Relaxed structures: Ga2AsSb

In Ga2AsSb, one Ga atom in 16 was replaced by Si or Zn. All runs used one cell of 32 atoms, in which the atoms and the lattice relaxed.

Si substituting for Ga in Ga2AsSb (P-4m2), 1 in 16, relaxed in PBE (GPAW):
{"group": "Fmm2", "cell": {"a": 16.933, "b": 17.03, "c": 11.987}, "sites": [["As", "8c", 0, 0.1219, 0.378], ["As", "8c", 0, 0.1256, 0.8761], ["As", "16e", 0.2489, 0.1249, 0.8743], ["Ga", "4a", 0, 0, 0.9914], ["Ga", "8b", 0.25, 0.25, 0.4916], ["Ga", "8c", 0, 0.2496, 0.4937], ["Ga", "8d", 0.2496, 0, 0.4886], ["Ga", "16e", 0.1233, 0.126, 0.7575], ["Ga", "16e", 0.1262, 0.1234, 0.2587], ["Sb", "8d", 0.1232, 0, 0.6228], ["Sb", "8d", 0.126, 0, 0.1243], ["Sb", "16e", 0.125, 0.249, 0.1264], ["Si", "4a", 0, 0, 0.4912]]}
